Relaxed structures: InGa3SeS3

In InGa3SeS3, a fraction x of the In atoms was replaced by Al. Every composition used one cell of 24 atoms with 3 of these sites, and the atoms and the lattice relaxed.

AlGa3SeS3 (P3m1), relaxed in PBE+D3(BJ) (GPAW):
{"group": "P3m1", "cell": {"a": 3.635, "c": 15.712}, "sites": [["Al", "1b", "1/3", "2/3", 0.8357], ["Ga", "1a", 0, 0, 0.1696], ["Ga", "1a", 0, 0, 0.3259], ["Ga", "1b", "1/3", "2/3", 0.6768], ["S", "1a", 0, 0, 0.9005], ["S", "1b", "1/3", "2/3", 0.1002], ["S", "1b", "1/3", "2/3", 0.3948], ["Se", "1a", 0, 0, 0.5965]]}
